Relaxed structures: NaCdAs

In NaCdAs, a fraction x of the As atoms was replaced by P. Every composition used one cell of 12 atoms with 4 of these sites, and the atoms and the lattice relaxed.

NaCdAs (F-43m), relaxed in PBEsol (GPAW):
{"group": "F-43m", "cell": {"a": 6.508}, "sites": [["As", "4c", 0.25, 0.25, 0.25], ["Cd", "4b", 0, 0, 0.5], ["Na", "4a", 0, 0, 0]]}

NaCdAs (F-43m), relaxed in WC (Quantum ESPRESSO):
{"group": "F-43m", "cell": {"a": 6.534}, "sites": [["As", "4c", 0.25, 0.25, 0.25], ["Cd", "4b", 0, 0, 0.5], ["Na", "4a", 0, 0, 0]]}

NaCdAs (F-43m), relaxed in HSE06 (VASP):
{"group": "F-43m", "cell": {"a": 6.559}, "sites": [["As", "4c", 0.25, 0.25, 0.25], ["Cd", "4b", 0, 0, 0.5], ["Na", "4a", 0, 0, 0]]}

Na4Cd4As3P (P-43m), relaxed in HSE06 (VASP):
{"group": "P-43m", "cell": {"a": 6.512}, "sites": [["As", "3d", 0, 0, 0.5], ["Cd", "4e", 0.2527, 0.2527, 0.7473], ["Na", "4e", 0.2518, 0.2518, 0.2518], ["P", "1b", 0.5, 0.5, 0.5]]}

Na4Cd4As3P (P-43m), relaxed in LDA (SIESTA):
{"group": "P-43m", "cell": {"a": 6.38}, "sites": [["As", "3d", 0, 0, 0.5], ["Cd", "4e", 0.2534, 0.2534, 0.7466], ["Na", "4e", 0.2514, 0.2514, 0.2514], ["P", "1b", 0.5, 0.5, 0.5]]}

Na2Cd2AsP (P-4m2), relaxed in PBEsol (GPAW):
{"group": "P-4m2", "cell": {"a": 4.537, "c": 6.427}, "sites": [["As", "1c", 0.5, 0.5, 0.5], ["Cd", "2g", 0, 0.5, 0.7556], ["Na", "2g", 0, 0.5, 0.2459], ["P", "1a", 0, 0, 0]]}

Na2Cd2AsP (P-4m2), relaxed in WC (Quantum ESPRESSO):
{"group": "P-4m2", "cell": {"a": 4.555, "c": 6.453}, "sites": [["As", "1c", 0.5, 0.5, 0.5], ["Cd", "2g", 0, 0.5, 0.7557], ["Na", "2g", 0, 0.5, 0.246], ["P", "1a", 0, 0, 0]]}

Na2Cd2AsP (P-4m2), relaxed in HSE06 (VASP):
{"group": "P-4m2", "cell": {"a": 4.573, "c": 6.471}, "sites": [["As", "1c", 0.5, 0.5, 0.5], ["Cd", "2g", 0, 0.5, 0.7551], ["Na", "2g", 0, 0.5, 0.2461], ["P", "1a", 0, 0, 0]]}

Na2Cd2AsP (P-4m2), relaxed in LDA (SIESTA):
{"group": "P-4m2", "cell": {"a": 4.48, "c": 6.343}, "sites": [["As", "1c", 0.5, 0.5, 0.5], ["Cd", "2g", 0, 0.5, 0.7564], ["Na", "2g", 0, 0.5, 0.2467], ["P", "1a", 0, 0, 0]]}

Na4Cd4AsP3 (P-43m), relaxed in HSE06 (VASP):
{"group": "P-43m", "cell": {"a": 6.424}, "sites": [["As", "1b", 0.5, 0.5, 0.5], ["Cd", "4e", 0.2475, 0.2475, 0.7525], ["Na", "4e", 0.2481, 0.2481, 0.2481], ["P", "3d", 0, 0, 0.5]]}

Na4Cd4AsP3 (P-43m), relaxed in LDA (SIESTA):
{"group": "P-43m", "cell": {"a": 6.293}, "sites": [["As", "1b", 0.5, 0.5, 0.5], ["Cd", "4e", 0.247, 0.247, 0.753], ["Na", "4e", 0.2483, 0.2483, 0.2483], ["P", "3d", 0, 0, 0.5]]}

NaCdP (F-43m), relaxed in PBEsol (GPAW):
{"group": "F-43m", "cell": {"a": 6.329}, "sites": [["Cd", "4b", 0, 0, 0.5], ["Na", "4a", 0, 0, 0], ["P", "4c", 0.25, 0.25, 0.25]]}

NaCdP (F-43m), relaxed in WC (Quantum ESPRESSO):
{"group": "F-43m", "cell": {"a": 6.353}, "sites": [["Cd", "4b", 0, 0, 0.5], ["Na", "4a", 0, 0, 0], ["P", "4c", 0.25, 0.25, 0.25]]}

NaCdP (F-43m), relaxed in HSE06 (VASP):
{"group": "F-43m", "cell": {"a": 6.383}, "sites": [["Cd", "4b", 0, 0, 0.5], ["Na", "4a", 0, 0, 0], ["P", "4c", 0.25, 0.25, 0.25]]}
